Al2Ga2PAs2Sb (Cm)

Al2Ga2PAs2Sb was built from In4PAs2Sb (Cm; itself made from InAs by substitution) by replacing In by Ga, then replacing 50% of the Ga by Al in an ordered pattern.

Method
The geometry is from PBEsol (our DFT code, 420 eV cutoff) under symmetry constraints. Single-point runs followed with the hybrid HSEsol (our DFT code). Values from the machine-learned potential MACE-MPA-0 follow a separate relaxation.

Computing times, on virtual CPUs of a shared Intel Xeon (Granite Rapids) server
Method | k-points | One run
PBEsol (our DFT code) | 6×6×4 | 3.2 min on 1 CPU
MS2 (GPAW) | 6×6×4 | not given
HSEsol (our DFT code) | 4×4×2 | 2 min on 6 CPUs
MACE-MPA-0 | n/a | under 1 s on 1 CPU
One run is the wall time to compute the 8-atom cell from scratch, at fixed geometry with those k-points, plus any analysis of its bands, orbitals and charges, which differs between methods.

The formation energy's elemental references include orthorhombic P.

Structure
data_Al2Ga2PAs2Sb
_symmetry_space_group_name_H-M 'Cm'
_symmetry_Int_Tables_number 8
_cell_length_a 13.442
_cell_length_b 4.053
_cell_length_c 7.022
_cell_angle_alpha 90
_cell_angle_beta 99.98
_cell_angle_gamma 90
loop_
_atom_site_label
_atom_site_fract_x
_atom_site_fract_y
_atom_site_fract_z
P1 0.0021 0 0.0065
As1 0.4969 0 0.4944
As2 0.7491 0 0.2458
Ga1 0.9357 0 0.3048
Al1 0.4511 0 0.8255
Ga2 0.1809 0 0.0745
Al2 0.682 0 0.5442
Sb1 0.2522 0 0.7544

Properties
Property | Method and value
Band gap (eV) | PBEsol gives 0.52, HSEsol gives 1.27
Formation energy (eV/atom) | PBEsol gives −0.294, MACE-MPA-0 gives −0.345
Volume per atom (Å³) | PBEsol gives 23.55, MACE-MPA-0 gives 24.20
Bulk modulus (GPa) | PBEsol gives 68, MACE-MPA-0 gives 67
Harmonic-mean electron mass (m_e) | PBEsol gives 0.091
Harmonic-mean hole mass (m_e) | PBEsol gives 0.16

In PBEsol the gap is direct; the valence edge is mainly Sb p and As p.

Stability
At 0 K, PBEsol finds no imaginary vibration at the zone centre. Its PBEsol energy of mixing from Ga4PAs2Sb and Al4PAs2Sb in the Cm structure is +12 meV/atom.